Relaxed structures: Zn2SSe

A uniaxial stress strained Zn2SSe along [11-20]. Positive strain is tensile. The atoms and the rest of the lattice relaxed, so that the only stress is the imposed one.

Zn2SSe (P3m1), -1.5% uniaxial strain along [11-20], relaxed in PBE (VASP):
{"group": "Cm", "cell": {"a": 6.877, "b": 3.889, "c": 6.501, "beta": 90.03}, "sites": [["S", "2a", 0.1641, 0.5, 0.6246], ["Se", "2a", 0.3363, 0, 0.1278], ["Zn", "2a", 0.1667, 0.5, 0.9873], ["Zn", "2a", 0.3329, 0, 0.5103]]}

Zn2SSe (P3m1), -0.75% uniaxial strain along [11-20], relaxed in PBE (VASP):
{"group": "Cm", "cell": {"a": 6.858, "b": 3.919, "c": 6.493, "beta": 90.01}, "sites": [["S", "2a", 0.1652, 0.5, 0.6243], ["Se", "2a", 0.335, 0, 0.1274], ["Zn", "2a", 0.1669, 0.5, 0.9877], ["Zn", "2a", 0.3329, 0, 0.5106]]}

Zn2SSe (P3m1), +0.75% uniaxial strain along [11-20], relaxed in PBE (VASP):
{"group": "Cm", "cell": {"a": 6.819, "b": 3.978, "c": 6.476, "beta": 90.01}, "sites": [["S", "2a", 0.3318, 0, 0.6238], ["Se", "2a", 0.1684, 0.5, 0.1268], ["Zn", "2a", 0.1662, 0.5, 0.5111], ["Zn", "2a", 0.3336, 0, 0.9884]]}

Zn2SSe (P3m1), +1.5% uniaxial strain along [11-20], relaxed in PBE (VASP):
{"group": "Cm", "cell": {"a": 6.798, "b": 4.007, "c": 6.467, "beta": 90.03}, "sites": [["S", "2a", 0.3303, 0, 0.6235], ["Se", "2a", 0.1701, 0.5, 0.1264], ["Zn", "2a", 0.1656, 0.5, 0.5113], ["Zn", "2a", 0.334, 0, 0.9887]]}

Zn2SSe (P3m1), +1.5% uniaxial strain along [11-20], other dimensions held, relaxed in PBE (VASP):
{"group": "Cm", "cell": {"a": 6.839, "b": 4.007, "c": 6.484, "beta": 90.0}, "sites": [["S", "2a", 0.3315, 0, 0.3764], ["Se", "2a", 0.1688, 0.5, 0.8737], ["Zn", "2a", 0.1662, 0.5, 0.4887], ["Zn", "2a", 0.3335, 0, 0.0112]]}
